Relaxed structures: NaCuZrS3

In NaCuZrS3, every S atom was replaced by O, Se or Te. Each began in the structure of NaCuZrS3, and the atoms and the lattice relaxed within its symmetry.

NaCuZrO3 (Cmcm), unstable to distortion according to a learned potential, relaxed in PBEsol (VASP):
{"group": "Cmcm", "cell": {"a": 3.311, "b": 12.397, "c": 8.083}, "sites": [["Cu", "4c", 0, 0.3833, 0.25], ["Na", "4c", 0, 0.3229, 0.75], ["O", "4c", 0, 0.0419, 0.25], ["O", "8f", 0, 0.3906, 0.0247], ["Zr", "4a", 0, 0, 0]]}

NaCuZrSe3 (Cmcm), relaxed in PBEsol (VASP):
{"group": "Cmcm", "cell": {"a": 3.792, "b": 13.468, "c": 10.032}, "sites": [["Cu", "4c", 0, 0.4701, 0.25], ["Na", "4c", 0, 0.2425, 0.75], ["Se", "4c", 0, 0.0815, 0.25], ["Se", "8f", 0, 0.3651, 0.0579], ["Zr", "4a", 0, 0, 0]]}

NaCuZrTe3 (Cmcm), relaxed in PBEsol (VASP):
{"group": "Cmcm", "cell": {"a": 3.968, "b": 14.587, "c": 10.698}, "sites": [["Cu", "4c", 0, 0.4691, 0.25], ["Na", "4c", 0, 0.2379, 0.75], ["Te", "4c", 0, 0.0826, 0.25], ["Te", "8f", 0, 0.3625, 0.058], ["Zr", "4a", 0, 0, 0]]}

NaCuZrSe3 (Cmcm), held on the lattice of NaCuZrS3, relaxed in r2SCAN (VASP):
{"group": "Cmcm", "cell": {"a": 3.704, "b": 12.926, "c": 9.779}, "sites": [["Cu", "4c", 0, 0.4694, 0.25], ["Na", "4c", 0, 0.2425, 0.75], ["Se", "4c", 0, 0.0873, 0.25], ["Se", "8f", 0, 0.3581, 0.0583], ["Zr", "4a", 0, 0, 0]]}

NaCuZrSe3 (Cmcm), held on the lattice of NaCuZrS3, relaxed in PBEsol (VASP):
{"group": "Cmcm", "cell": {"a": 3.662, "b": 12.868, "c": 9.658}, "sites": [["Cu", "4c", 0, 0.4681, 0.25], ["Na", "4c", 0, 0.241, 0.75], ["Se", "4c", 0, 0.0876, 0.25], ["Se", "8f", 0, 0.3563, 0.056], ["Zr", "4a", 0, 0, 0]]}
